Crystal record: CrNi2Sn (Pm-3m)

This crystal was built from VNi2Al (Fm-3m) by replacing V by Cr, then rearranging the Al and Cr atoms into a pattern of space group Pm-3m, then replacing Al by Sn.

Method
PBEsol: plane-wave DFT (VASP), gave the structure
MACE-MPA-0: machine-learned potential, relaxed for itself
r2SCAN: meta-GGA DFT (VASP), at the PBEsol geometry

Computing times, on virtual CPUs of a shared Intel Xeon server
Method | k-points | One run
PBEsol (VASP) | 6×6×6 | not given
r2SCAN (VASP) | 6×6×6 | not given
MS-PBEl (VASP) | 6×6×6 | not given
MACE-MPA-0 | n/a | under 1 s on 1 CPU
PBEsol+DMFT (w2dynamics) | 6×6×6 | 17 min on 8 CPUs
One run is the wall time to compute the 16-atom cell from scratch, at fixed geometry with those k-points, plus any analysis of its bands, orbitals and charges, which differs between methods. DMFT's k-points and times are for primitive cells, which can have fewer atoms, and one run covers its bands and all the iterations of its loop.

Bulk CrNi2Sn was computed with parallel spins. At its relaxed geometry under PBEsol, the lower of two antiparallel starts ends about 20 meV per magnetic atom lower, so the moment, gap and stability given are not the ground state's.

Structure
The crystal is cubic (Pm-3m). Its primitive cell in POSCAR format:
CrNi2Sn
1.0
0 0 5.9825
5.9825 0 0
0 5.9825 0
Sn Cr Ni
4 4 8
Direct
0.5 0.5 0.5
0.5 0 0
0 0.5 0
0.5 0.5 0
0 0 0.5
0 0 0
0 0.5 0.5
0.5 0 0.5
0.2267 0.2267 0.2733
0.2267 0.7733 0.7267
0.7733 0.2267 0.7267
0.7733 0.7733 0.2733
0.7733 0.7733 0.7267
0.7733 0.2267 0.2733
0.2267 0.7733 0.2733
0.2267 0.2267 0.7267

Properties
Property | Method and value
Formation energy (eV/atom) | PBEsol gives 0.037, MACE-MPA-0 gives 0.042
Spin moment per atom (μB) | PBEsol gives 0.60, r2SCAN gives 0.69
Volume per atom (Å³) | PBEsol gives 13.38, MACE-MPA-0 gives 14.15
Bulk modulus (GPa) | MACE-MPA-0 gives 129

It has no band gap in PBEsol, and the states at the Fermi level are mainly Cr d and Ni d. Dynamical mean-field theory (PBEsol+DMFT in w2dynamics; U = 4.5 eV and J = 0.7 eV on Cr d; U = 8.5 eV and J = 0.93 eV on Ni d) describes the paramagnet at 600 K. Such results depend on U and J. The paramagnet is a bad metal, in which d electrons of Cr scatter too strongly to form quasiparticles, so it has no mass enhancement. It has unscreened d moments of up to 3.4 μB.

Stability
At 0 K, MACE-MPA-0 finds no imaginary vibration at the zone centre. In PBEsol it is unstable against its elements.